Crystal record: In10GaGe (C2)

In10GaGe was modelled from In10GaSn (C2; itself made from Au5Sn by substitution) by replacing Sn by Ge.

How was it computed?
We optimised the atoms and lattice with plane-wave PBE in VASP, keeping the symmetry. For comparison we relaxed it with the machine-learned potential PET-OMAD-S.

Computing times, on virtual CPUs of a shared server
Method | k-points | One run
PBE (VASP) | 7×7×4 | 3.4 min on 8 CPUs
r2SCAN (VASP) | 7×7×4 | 7.3 min on 16 CPUs
PET-OMAD-S | n/a | under 1 s on 1 CPU
One run is the wall time to compute the 12-atom cell from scratch, at fixed geometry with those k-points, plus any analysis of its bands, orbitals and charges, which differs between methods.

The density of states is a broadened average over interpolated bands, and can be 20% or more from the value at the Fermi level itself. The k-mesh alone can make changes of about 3% in the density of states, so its trend here is hardly resolved.

What does the calculation predict?
Property | PBE | PET-OMAD-S
Formation energy (eV/atom) | 0.056 | 0.059
Volume per atom (Å³) | 26.25 | 24.43
Density of states within 0.4 eV of E_F (states/eV per atom) | 0.46 | n/a

It has no band gap in PBE, and the states at the Fermi level are mainly In p and In s.

What is known of its stability?
At 0 K, PET-OMAD-S finds almost no stiffness against one strain. In PBE it is unstable against its elements.

Where are the atoms?
The crystal is monoclinic (C2). Its primitive cell in POSCAR format:
In10GaGe
1.0
-2.8378 -5.7034 0.0105
2.8378 -5.7034 0.0105
0 3.0373 9.7266
Ga In Ge
1 10 1
Direct
0.0028 0.9972 0
0.0174 0.9863 0.662
0.8952 0.5948 0.7467
0.4171 0.096 0.5807
0.4072 0.0868 0.9196
0.5019 0.4883 0.8318
0.5117 0.4981 0.1682
0.4052 0.1048 0.2533
0.9132 0.5928 0.0804
0.904 0.5829 0.4193
0.0137 0.9826 0.338
0.5107 0.4893 0.5